Crystal record: MoIrSi (P-62m)

This crystal was derived from TiIrGe (P-62m) by replacing Ge by Si, then replacing Ti by Mo.

How was it computed?
Structure relaxed by r2SCAN in the program VASP. Also run on that structure: RPA@r2SCAN (VASP). Relaxed separately: PBEsol (VASP) and the machine-learned potential MACE-MPA-0.

Computing times, on virtual CPUs of a shared Intel Xeon server
Method | k-points | One run
r2SCAN (VASP) | 6×6×8 | not given
PBEsol (VASP) | 6×6×8 | not given
TASK (VASP) | 6×6×8 | not given
MS2 (VASP) | 6×6×8 | not given
RPA@r2SCAN (VASP) | n/a | not given
MACE-MPA-0 | n/a | under 1 s on 1 CPU
PBEsol+DMFT (w2dynamics) | 12×8×8 | 9.9 min on 8 CPUs
One run is the wall time to compute the 9-atom cell from scratch, at fixed geometry with those k-points, plus any analysis of its bands, orbitals and charges, which differs between methods. The RPA's time for a cell covers about twenty starts of its program, on the primitive cell and several k-meshes, which count as one run. DMFT's k-points and times are for primitive cells, which can have fewer atoms, and one run covers its bands and all the iterations of its loop.

The RPA's numerical error is about 5 meV per atom in a crystal with a clear gap and 15 in one without, or at times three times that, so it doesn't resolve smaller differences. The density of states is a broadened average over interpolated bands, and can be 20% or more from the value at the Fermi level itself.

Where are the atoms?
The crystal is hexagonal (P-62m). Its primitive cell in fractional coordinates:
a, b, c = 6.197, 6.197, 3.846 Å; α, β, γ = 90°, 90°, 120°
Mo 0.4112 0 0
Mo 0.5888 0.5888 0
Mo 0 0.4112 0
Si 0 0 0
Si 0.3333 0.6667 0.5
Si 0.6667 0.3333 0.5
Ir 0.7404 0 0.5
Ir 0.2596 0.2596 0.5
Ir 0 0.7404 0.5

What is known of its stability?
At 0 K, MACE-MPA-0 finds it unstable, with imaginary vibration in a supercell of 72 atoms (down to 35i cm⁻¹).

What does the calculation predict?
Property | Method and value
Formation energy (eV/atom) | r2SCAN gives −0.490, PBEsol gives −0.509, RPA@r2SCAN gives −0.461, MACE-MPA-0 gives −0.471
Volume per atom (Å³) | r2SCAN gives 14.21, PBEsol gives 14.05, MACE-MPA-0 gives 14.03
Bulk modulus (GPa) | MACE-MPA-0 gives 285
Density of states at E_F (states/eV per atom) | r2SCAN gives 0.82, PBEsol gives 0.89

It has no band gap in r2SCAN, and the states at the Fermi level are mainly Mo d and Ir d. Dynamical mean-field theory (PBEsol+DMFT in w2dynamics; U = 3.2 eV and J = 0.53 eV on Mo d) describes the paramagnet at 600 K. Such results depend on U and J. The paramagnet is a Fermi liquid. It has a mass enhancement of 1.4 and no large unscreened d moment.